Crystal record: Ca4Ga6O13 (I-43m)

This crystal was built from Ca4Al6O13 (I-43m) by replacing Al by Ga.

How was it computed?
HSE06: hybrid DFT (our DFT code), gave the structure
r2SCAN: meta-GGA DFT (our DFT code), relaxed for itself
MACE-MPA-0: machine-learned potential, relaxed for itself
mBJ: DFT with a model potential (VASP), at the HSE06 geometry

Computing times, on virtual CPUs of a shared AMD EPYC server
Method | k-points | One run
HSE06 (our DFT code) | 4×4×4 | 71 s on 6 CPUs
r2SCAN (our DFT code) | 4×4×4 | 54 s on 1 CPU
mBJ (VASP) | 4×4×4 | not given
TM (VASP) | 4×4×4 | not given
HSE12s (our DFT code) | 2×2×2 | 82 s on 1 CPU
HSE06+BSE (VASP) | 4×4×4 | not given
MACE-MPA-0 | n/a | under 1 s on 1 CPU
One run is the wall time to compute the 23-atom cell from scratch, at fixed geometry with those k-points, plus any analysis of its bands, orbitals and charges, which differs between methods. Semilocal runs correct the energies, forces and stresses of HSE12s (our DFT code) for a coarse k-mesh, and a single run's time leaves them out. The time of a method with +BSE in its name includes its semilocal bands and screening, but not the run whose gap it borrows.

Where are the atoms?
Cubic, I-43m (No. 217), with a = 9.001 Å
O 2a (0, 0, 0), 24g (0.101, 0.363, 0.363)
Ga 12d (0, 1/4, 1/2)
Ca 8c (0.350, 0.350, 0.350)

Ca has 4 O at 2.25 to 2.34 Å; Ga has 4 O at 1.84 Å.

What does the calculation predict?
Band gap (eV): HSE06 gives 4.81, r2SCAN gives 3.73, mBJ gives 5.61
Formation energy (eV/atom): HSE06 gives −2.359, r2SCAN gives −2.477, MACE-MPA-0 gives −2.440
Volume per atom (Å³): HSE06 gives 15.85, r2SCAN gives 15.79, MACE-MPA-0 gives 16.40
Bulk modulus (GPa): MACE-MPA-0 gives 81
Harmonic-mean electron mass (m_e): r2SCAN gives 0.423
Shear modulus (GPa): MACE-MPA-0 gives 25
Debye temperature from elasticity (K): MACE-MPA-0 gives 358
Highest TO phonon at Γ (cm⁻¹): HSE06 gives 758, r2SCAN gives 753, MACE-MPA-0 gives 685

Excitons were added by the Bethe-Salpeter equation (HSE06+BSE, in VASP), on PBEsol bands moved rigidly to the gap of HSE06. In tests, such excitons' binding energies lay up to 35% above those of published calculations. The ions are held still. In a polar crystal their screening weakens the real binding, at times severalfold if it is well under 1 eV. The equation's k-mesh and limited bands can put its refractive index 5% off, or 10% near the absorption edge. HSE06's gap is often 1 to 3 eV too narrow in a wide-gap crystal, and about 1 eV in a thin film, which puts the excitons too low by as much, and an index up to 15% too high. In HSE06+BSE, the lowest direct exciton's binding energy is 0.65 eV and the mean refractive index at 589 nm is 1.79. The binding energy counts from the smallest direct gap, and that exciton is dark or weak.

What is known of its stability?
At 0 K, HSE06 finds no imaginary vibration at the zone centre.